Relaxed structures: ZrTi7Au2Ag2

Biaxial strain was applied to ZrTi7Au2Ag2 in the (001) plane. Positive strain is tensile. The atoms and the rest of the lattice relaxed, so that the only stress is the imposed one.

ZrTi7Au2Ag2 (I4mm), +0.75% biaxial strain in the (001) plane, relaxed in r2SCAN (VASP):
{"group": "I4mm", "cell": {"a": 4.304, "c": 22.871}, "sites": [["Ag", "2a", 0, 0, 0.0031], ["Ag", "2a", 0, 0, 0.5032], ["Au", "4b", 0, 0.5, 0.243], ["Ti", "2a", 0, 0, 0.1646], ["Ti", "2a", 0, 0, 0.6654], ["Ti", "2a", 0, 0, 0.8357], ["Ti", "4b", 0, 0.5, 0.0866], ["Ti", "4b", 0, 0.5, 0.4186], ["Zr", "2a", 0, 0, 0.3316]]}

ZrTi7Au2Ag2 (I4mm), +0.75% biaxial strain in the (001) plane, relaxed in PBEsol (VASP):
{"group": "I4mm", "cell": {"a": 4.247, "c": 22.784}, "sites": [["Ag", "2a", 0, 0, 0.0032], ["Ag", "2a", 0, 0, 0.5034], ["Au", "4b", 0, 0.5, 0.2431], ["Ti", "2a", 0, 0, 0.1642], ["Ti", "2a", 0, 0, 0.6649], ["Ti", "2a", 0, 0, 0.8358], ["Ti", "4b", 0, 0.5, 0.0866], ["Ti", "4b", 0, 0.5, 0.4186], ["Zr", "2a", 0, 0, 0.332]]}

ZrTi7Au2Ag2 (I4mm), +1.5% biaxial strain in the (001) plane, relaxed in r2SCAN (VASP):
{"group": "I4mm", "cell": {"a": 4.336, "c": 22.628}, "sites": [["Ag", "2a", 0, 0, 0.0031], ["Ag", "2a", 0, 0, 0.5033], ["Au", "4b", 0, 0.5, 0.2427], ["Ti", "2a", 0, 0, 0.1647], ["Ti", "2a", 0, 0, 0.6655], ["Ti", "2a", 0, 0, 0.8357], ["Ti", "4b", 0, 0.5, 0.0865], ["Ti", "4b", 0, 0.5, 0.4189], ["Zr", "2a", 0, 0, 0.3315]]}

ZrTi7Au2Ag2 (I4mm), +1.5% biaxial strain in the (001) plane, relaxed in PBEsol (VASP):
{"group": "I4mm", "cell": {"a": 4.278, "c": 22.534}, "sites": [["Ag", "2a", 0, 0, 0.0033], ["Ag", "2a", 0, 0, 0.5035], ["Au", "4b", 0, 0.5, 0.2428], ["Ti", "2a", 0, 0, 0.1643], ["Ti", "2a", 0, 0, 0.665], ["Ti", "2a", 0, 0, 0.8357], ["Ti", "4b", 0, 0.5, 0.0866], ["Ti", "4b", 0, 0.5, 0.4188], ["Zr", "2a", 0, 0, 0.3319]]}

ZrTi7Au2Ag2 (I4mm), +2.25% biaxial strain in the (001) plane, relaxed in r2SCAN (VASP):
{"group": "I4mm", "cell": {"a": 4.368, "c": 22.392}, "sites": [["Ag", "2a", 0, 0, 0.0032], ["Ag", "2a", 0, 0, 0.5033], ["Au", "4b", 0, 0.5, 0.2425], ["Ti", "2a", 0, 0, 0.1647], ["Ti", "2a", 0, 0, 0.6656], ["Ti", "2a", 0, 0, 0.8356], ["Ti", "4b", 0, 0.5, 0.0865], ["Ti", "4b", 0, 0.5, 0.4191], ["Zr", "2a", 0, 0, 0.3315]]}

ZrTi7Au2Ag2 (I4mm), +2.25% biaxial strain in the (001) plane, relaxed in PBEsol (VASP):
{"group": "I4mm", "cell": {"a": 4.31, "c": 22.288}, "sites": [["Ag", "2a", 0, 0, 0.0034], ["Ag", "2a", 0, 0, 0.5036], ["Au", "4b", 0, 0.5, 0.2425], ["Ti", "2a", 0, 0, 0.1643], ["Ti", "2a", 0, 0, 0.6651], ["Ti", "2a", 0, 0, 0.8356], ["Ti", "4b", 0, 0.5, 0.0866], ["Ti", "4b", 0, 0.5, 0.419], ["Zr", "2a", 0, 0, 0.3318]]}

ZrTi7Au2Ag2 (I4mm), +2.25% biaxial strain in the (001) plane, other dimensions held, relaxed in r2SCAN (VASP):
{"group": "I4mm", "cell": {"a": 4.368, "c": 23.119}, "sites": [["Ag", "2a", 0, 0, 0.0031], ["Ag", "2a", 0, 0, 0.5033], ["Au", "4b", 0, 0.5, 0.2426], ["Ti", "2a", 0, 0, 0.1651], ["Ti", "2a", 0, 0, 0.6659], ["Ti", "2a", 0, 0, 0.8357], ["Ti", "4b", 0, 0.5, 0.0872], ["Ti", "4b", 0, 0.5, 0.4181], ["Zr", "2a", 0, 0, 0.3311]]}

ZrTi7Au2Ag2 (I4mm), +2.25% biaxial strain in the (001) plane, other dimensions held, relaxed in PBEsol (VASP):
{"group": "I4mm", "cell": {"a": 4.31, "c": 23.031}, "sites": [["Ag", "2a", 0, 0, 0.0033], ["Ag", "2a", 0, 0, 0.5035], ["Au", "4b", 0, 0.5, 0.2427], ["Ti", "2a", 0, 0, 0.1647], ["Ti", "2a", 0, 0, 0.6655], ["Ti", "2a", 0, 0, 0.8357], ["Ti", "4b", 0, 0.5, 0.0872], ["Ti", "4b", 0, 0.5, 0.4181], ["Zr", "2a", 0, 0, 0.3314]]}
